Monoclinic Cu2Ge2Se3Te from first principles

This crystal was built from Sn2Ge2Se3Te (Pm; itself made from GeSe by substitution) by replacing Sn by Cu.

VASP relaxed the cell in rev-vdW-DF2, with PBE PAW potentials (Cu, Ge_d, Se, Te), a 500 eV cutoff, Gaussian smearing of 0.1 eV.

Computing times, on virtual CPUs of a shared server
Method | k-points | One run
rev-vdW-DF2 (VASP) | 8×9×3 | 5 min on 4 CPUs
One run is the wall time to compute the 8-atom cell from scratch, at fixed geometry with those k-points, plus any analysis of its bands, orbitals and charges, which differs between methods.

An atom moved by 1.1 Å as the cell relaxed, so its bonds may not be those that it was built with. The density of states is a broadened average over interpolated bands, and can be 20% or more from the value at the Fermi level itself.

The crystal is monoclinic (Pm). Its primitive cell in JSON:
{"lattice_angstrom": [[0.0, 3.8855, -0.0247], [3.8496, 0.0, 0.0], [0.0, -0.0037, -10.8906]], "species": ["Ge", "Ge", "Se", "Se", "Se", "Cu", "Cu", "Te"], "fractional": [[0.7645, 0.0, 0.8897], [0.271, 0.5, 0.6257], [0.2397, 0.5, 0.8833], [0.7446, 0.0, 0.1273], [0.7375, 0.0, 0.6175], [0.2612, 0.5, 0.1154], [0.7412, 0.0, 0.3818], [0.2404, 0.5, 0.3593]]}

Property | rev-vdW-DF2
Formation energy (eV/atom) | −0.114
Volume per atom (Å³) | 20.36
Density of states at E_F (states/eV per atom) | 0.43

It has no band gap in rev-vdW-DF2, and the states at the Fermi level are mainly Se p and Cu d.